Relaxed structures: Sr2ZrRuO6

A uniaxial stress strained Sr2ZrRuO6 along [100]. Positive strain is tensile. The atoms and the rest of the lattice relaxed, so that the only stress is the imposed one.

Sr2ZrRuO6 (I4/m), +0.5% uniaxial strain along [100], spin-polarized, relaxed in PBE (Quantum ESPRESSO):
{"group": "C2/m", "cell": {"a": 8.071, "b": 8.16, "c": 5.687, "beta": 134.8}, "sites": [["O", "4g", 0, 0.2549, 0], ["O", "4i", 0.204, 0.5, 0.4894], ["O", "4i", 0.2151, 0, 0.9187], ["Ru", "2b", 0, 0.5, 0], ["Sr", "4h", 0, 0.2505, 0.5], ["Zr", "2a", 0, 0, 0]]}

Sr2ZrRuO6 (I4/m), +1% uniaxial strain along [100], spin-polarized, relaxed in PBE (Quantum ESPRESSO):
{"group": "C2/m", "cell": {"a": 8.083, "b": 8.152, "c": 5.676, "beta": 134.6}, "sites": [["O", "4g", 0, 0.2549, 0], ["O", "4i", 0.2048, 0.5, 0.4898], ["O", "4i", 0.216, 0, 0.92], ["Ru", "2b", 0, 0.5, 0], ["Sr", "4h", 0, 0.251, 0.5], ["Zr", "2a", 0, 0, 0]]}

Sr2ZrRuO6 (I4/m), +1.5% uniaxial strain along [100], spin-polarized, relaxed in PBE (Quantum ESPRESSO):
{"group": "C2/m", "cell": {"a": 8.095, "b": 8.145, "c": 5.665, "beta": 134.4}, "sites": [["O", "4g", 0, 0.2549, 0], ["O", "4i", 0.2056, 0.5, 0.4902], ["O", "4i", 0.2168, 0, 0.9213], ["Ru", "2b", 0, 0.5, 0], ["Sr", "4h", 0, 0.2515, 0.5], ["Zr", "2a", 0, 0, 0]]}

Sr2ZrRuO6 (I4/m), +1.5% uniaxial strain along [100], other dimensions held, spin-polarized, relaxed in PBE (Quantum ESPRESSO):
{"group": "C2/m", "cell": {"a": 8.119, "b": 8.167, "c": 5.698, "beta": 134.57}, "sites": [["O", "4g", 0, 0.2549, 0], ["O", "4i", 0.2062, 0.5, 0.4899], ["O", "4i", 0.2174, 0, 0.9229], ["Ru", "2b", 0, 0.5, 0], ["Sr", "4h", 0, 0.2512, 0.5], ["Zr", "2a", 0, 0, 0]]}
